Crystal record: KLiAg6Se4 (Cm)

This crystal was derived from KAg3Se2 (C2/m) by replacing 50% of the K by Li in an ordered pattern.

PBEsol: plane-wave DFT (GPAW), gave the structure
PET-OMAD-S: machine-learned potential, relaxed for itself

Computing times, on virtual CPUs of a shared server
Method | k-points | One run
PBEsol (GPAW) | 7×7×4 | 4.6 min on 8 CPUs
r2SCAN+rVV10 (VASP) | 7×7×4 | not given
PET-OMAD-S | n/a | under 1 s on 1 CPU
One run is the wall time to compute the 12-atom cell from scratch, at fixed geometry with those k-points, plus any analysis of its bands, orbitals and charges, which differs between methods.

An atom moved by 1.0 Å as the cell relaxed, so its bonds may not be those that it was built with. A machine-learned potential finds that this structure, once disturbed, distorts and gains at least 11 meV per atom. The density of states is a broadened average over interpolated bands, and can be 20% or more from the value at the Fermi level itself.

Property | Method and value
Formation energy (eV/atom) | PBEsol gives −0.326, PET-OMAD-S gives −0.332
Volume per atom (Å³) | PBEsol gives 22.45, PET-OMAD-S gives 22.54
Bulk modulus (GPa) | PET-OMAD-S gives 27
Density of states within 0.4 eV of E_F (states/eV per atom) | PBEsol gives 0.07

It has no band gap in PBEsol.

At 0 K, PET-OMAD-S finds no imaginary vibration in a supercell of 24 atoms.

Monoclinic, Cm (No. 8), with a = 16.265 Å, b = 4.195 Å, c = 8.926 Å, β = 117.8°
Li 2a (0.0758, 0, 0.046)
K 2a (0.8434, 0, 0.965)
Se 2a (0.5092, 0, 0.820), 2a (0.5127, 0, 0.184), 2a (0.2106, 0, 0.687), 2a (0.8019, 0, 0.300)
Ag 2a (0.0543, 0, 0.392), 2a (0.9581, 0, 0.603), 2a (0.6923, 0, 0.438), 2a (0.3299, 0, 0.571), 2a (0.5983, 0, 0.646), 2a (0.4135, 0, 0.348)